Relaxed structures: ZrTa3Si2

One point defect at a time was put into ZrTa3Si2: Ta vacancy (next to 4 Si, 7 Ta and 4 Zr); Zr-on-Ta antisite (next to 4 Si, 7 Ta and 4 Zr). The perfect cell has 24 atoms. Its lattice was held, and the atoms relaxed.

A neutral Ta vacancy (next to 4 Si, 7 Ta and 4 Zr) in ZrTa3Si2 (Pmc21), 24-atom cell, relaxed in PBE (VASP):
23
Lattice="-5.1486 6.283 0 -5.1486 -6.283 0 -5.1486 0 6.2852" pbc="T T T"
Si -6.383 -1.559 0.031
Si -3.914 -1.559 0.031
Ta -5.149 2.52 0.929
Ta -5.149 -3.693 1.028
Zr -7.75 0.598 0.998
Zr -2.547 0.598 0.998
Ta -7.774 -2.624 2.088
Ta -10.297 -0.584 2.097
Ta -7.672 3.659 2.088
Ta -5.149 -0.611 2.206
Si -6.403 1.573 3.138
Si -3.894 1.573 3.138
Si -11.539 1.611 3.205
Si -9.055 1.611 3.205
Zr -12.812 -0.568 4.149
Zr -7.782 -0.568 4.149
Ta -10.297 3.742 4.147
Ta -10.297 -2.634 4.152
Ta -7.768 -3.648 5.261
Ta -5.149 0.561 5.284
Ta -7.677 2.635 5.261
Si -11.559 4.684 6.276
Si -9.035 4.684 6.276

A neutral Zr-on-Ta antisite (next to 4 Si, 7 Ta and 4 Zr) in ZrTa3Si2 (Pmc21), 24-atom cell, relaxed in PBE (VASP):
24
Lattice="-5.1486 6.283 0 -5.1486 -6.283 0 -5.1486 0 6.2852" pbc="T T T"
Si -6.42 -1.617 0.027
Si -3.877 -1.617 0.027
Si -6.408 4.686 0.006
Si -3.889 4.686 0.006
Ta -5.149 -3.703 1.02
Zr -7.728 0.577 0.993
Zr -2.569 0.577 0.993
Ta -5.149 2.618 1.063
Ta -7.734 -2.61 2.099
Ta -10.297 -0.561 2.138
Ta -7.711 3.673 2.099
Ta -5.149 -0.575 2.156
Si -6.419 -4.669 3.133
Si -9.027 1.614 3.133
Si -6.407 1.589 3.154
Si -3.89 1.589 3.154
Zr -12.875 -0.585 4.13
Zr -7.719 -0.585 4.13
Ta -10.297 -2.595 4.178
Ta -10.297 3.709 4.164
Ta -7.725 -3.674 5.232
Ta -7.721 2.609 5.232
Zr -10.297 0.588 5.302
Ta -5.149 0.56 5.284
